Relaxed structures: Ba2AuO2Cl

In Ba2AuO2Cl, a fraction x of the Au atoms was replaced by Cu. Every composition used one cell of 12 atoms with 2 of these sites, and the atoms and the lattice relaxed.

Ba2AuO2Cl (R-3m), relaxed in LDA+U (SIESTA):
{"group": "R-3m", "cell": {"a": 4.224, "c": 28.072}, "sites": [["Au", "3a", 0, 0, 0], ["Ba", "6c", 0, 0, 0.2418], ["Cl", "3b", 0, 0, 0.5], ["O", "6c", 0, 0, 0.0707]]}

Ba4CuAuO4Cl2 (C2/m), relaxed in PBEsol (our DFT code):
{"group": "C2/m", "cell": {"a": 19.065, "b": 4.253, "c": 7.366, "beta": 97.37}, "sites": [["Au", "2d", 0, 0.5, 0.5], ["Ba", "4i", 0.1325, 0.5, 0.8812], ["Ba", "4i", 0.1356, 0, 0.3747], ["Cl", "4i", 0.2499, 0, 0.7555], ["Cu", "2a", 0, 0, 0], ["O", "4i", 0.0945, 0, 0.0322], ["O", "4i", 0.1051, 0.5, 0.5348]]}

Ba4CuAuO4Cl2 (C2/m), relaxed in r2SCAN (our DFT code):
{"group": "C2/m", "cell": {"a": 19.277, "b": 4.3, "c": 7.445, "beta": 97.33}, "sites": [["Au", "2d", 0, 0.5, 0.5], ["Ba", "4i", 0.1317, 0.5, 0.881], ["Ba", "4i", 0.1349, 0, 0.3747], ["Cl", "4i", 0.2499, 0, 0.7555], ["Cu", "2a", 0, 0, 0], ["O", "4i", 0.0937, 0, 0.0322], ["O", "4i", 0.1046, 0.5, 0.5347]]}

Ba4CuAuO4Cl2 (C2/m), relaxed in HISS (our DFT code):
{"group": "C2/m", "cell": {"a": 19.454, "b": 4.263, "c": 7.383, "beta": 97.27}, "sites": [["Au", "2d", 0, 0.5, 0.5], ["Ba", "4i", 0.1326, 0.5, 0.8812], ["Ba", "4i", 0.1357, 0, 0.3745], ["Cl", "4i", 0.2499, 0, 0.755], ["Cu", "2a", 0, 0, 0], ["O", "4i", 0.0933, 0, 0.0317], ["O", "4i", 0.1028, 0.5, 0.5336]]}

Ba4CuAuO4Cl2 (C2/m), relaxed in LDA+U (SIESTA):
{"group": "C2/m", "cell": {"a": 18.759, "b": 4.201, "c": 7.278, "beta": 97.37}, "sites": [["Au", "2d", 0, 0.5, 0.5], ["Ba", "4i", 0.1343, 0.5, 0.8828], ["Ba", "4i", 0.1373, 0, 0.3754], ["Cl", "4i", 0.2494, 0, 0.7547], ["Cu", "2a", 0, 0, 0], ["O", "4i", 0.0959, 0, 0.0333], ["O", "4i", 0.1067, 0.5, 0.5361]]}

Ba2CuO2Cl (R-3m), relaxed in HSE06 (our DFT code):
{"group": "R-3m", "cell": {"a": 4.258, "c": 28.766}, "sites": [["Ba", "6c", 0, 0, 0.2455], ["Cl", "3b", 0, 0, 0.5], ["Cu", "3a", 0, 0, 0], ["O", "6c", 0, 0, 0.0626]]}

Ba2CuO2Cl (R-3m), relaxed in r2SCAN (our DFT code):
{"group": "R-3m", "cell": {"a": 4.282, "c": 28.381}, "sites": [["Ba", "6c", 0, 0, 0.2456], ["Cl", "3b", 0, 0, 0.5], ["Cu", "3a", 0, 0, 0], ["O", "6c", 0, 0, 0.063]]}

Ba2CuO2Cl (started in R-3m), relaxed in HISS (our DFT code):
{"group": "C2/m", "cell": {"a": 7.348, "b": 4.243, "c": 9.872, "beta": 104.37}, "sites": [["Ba", "4i", 0.245, 0, 0.7349], ["Cl", "2d", 0, 0.5, 0.5], ["Cu", "2a", 0, 0, 0], ["O", "4i", 0.0626, 0, 0.1878]]}

Ba2CuO2Cl (started in R-3m), relaxed in LDA+U (SIESTA):
{"group": "C2/m", "cell": {"a": 7.234, "b": 4.177, "c": 9.575, "beta": 104.6}, "sites": [["Ba", "4i", 0.2438, 0, 0.7313], ["Cl", "2d", 0, 0.5, 0.5], ["Cu", "2a", 0, 0, 0], ["O", "4i", 0.0641, 0, 0.1925]]}
